LaNi4As2 (P42/mnm)

The starting structure is that of TbNi4P2 (P42/mnm), with P replaced by As, and Tb replaced by La.

Method
VASP relaxed the atoms and the lattice in PBE, with PBE PAW potentials (Ni_pv, As, La), a 520 eV cutoff, Gaussian smearing of 0.1 eV and 4×4×7 k-points along the computed cell's own vectors. The spins are collinear and spin–orbit coupling is left out, so no moment has an orbital part. An atom's moment is the part within a sphere round it, so the atoms' moments needn't add up to the cell's.

Computing times, on virtual CPUs of a shared Intel Xeon server
Method | k-points | Work | Runs | Total CPU time
PBE (VASP) | 4×4×7 | 1 cell of 14 atoms, relaxed | 5 | 44 h
A total includes any relaxation, mostly from another method's geometry, and further runs for band edges, spin states, other properties or references, whose cells and meshes can differ.

The PBE formation energy is against the pure elements, each relaxed by the same method, and has no fitted corrections. In a test on known compounds, such values lay typically 0.05 eV per atom from measured enthalpies, and over 0.18 in one case of ten. It doesn't show whether the crystal is stable against other compounds.

Structure
The crystal is tetragonal, P42/mnm (No. 136), with a = 7.445 Å, c = 3.801 Å. These and the sites are of the conventional cell, and the computed one has 14 atoms.

Element | Site | Position | Spin moment in PBE (μB)
Ni | 8i | 0.0880, 0.3501, 0 | 0.00
As | 4g | 0.2196, 0.7804, 0 | 0.00
La | 2b | 0, 0, 1/2 | 0.00

Results
Property | Method and value
Net spin moment of the 14-atom cell | PBE gives 0.00 μB
Formation energy | PBE gives −0.577 eV/atom
Volume | PBE gives 15.05 Å³ per atom

In PBE the state given has no atom with a moment of 0.1 μB or more, and no gap or one of under 0.1 eV. Its spins started with sizes of 1.5 μB on Ni. The crystal was first relaxed from a start with parallel spins, and two other patterns of signs were then tried at that geometry. Both ended with much the same moments as the first. An order that wasn't tried may lie lower. The relaxation kept the symmetry of the atoms and their starting spins. Any distortions of under 0.02 Å were then averaged out.